Relaxed structures: Cs2CdS2O6

Hydrostatic pressure was applied to Cs2CdS2O6. The atoms and the lattice relaxed at each pressure.

Cs2CdS2O6 (R-3m), at 1.5 GPa, relaxed in PBEsol (GPAW):
{"group": "R-3m", "cell": {"a": 5.599, "c": 20.322}, "sites": [["Cd", "3a", 0, 0, 0], ["Cs", "6c", 0, 0, 0.2036], ["O", "18h", 0.0414, 0.5207, 0.2625], ["S", "6c", 0, 0, 0.3729]]}

Cs2CdS2O6 (R-3m), at 3 GPa, relaxed in PBEsol (GPAW):
{"group": "R-3m", "cell": {"a": 5.572, "c": 19.934}, "sites": [["Cd", "3a", 0, 0, 0], ["Cs", "6c", 0, 0, 0.2023], ["O", "18h", 0.0406, 0.5203, 0.2614], ["S", "6c", 0, 0, 0.3734]]}

Cs2CdS2O6 (R-3m), at 6 GPa, relaxed in PBEsol (GPAW):
{"group": "R-3m", "cell": {"a": 5.522, "c": 19.401}, "sites": [["Cd", "3a", 0, 0, 0], ["Cs", "6c", 0, 0, 0.2011], ["O", "18h", 0.0391, 0.5196, 0.2599], ["S", "6c", 0, 0, 0.374]]}
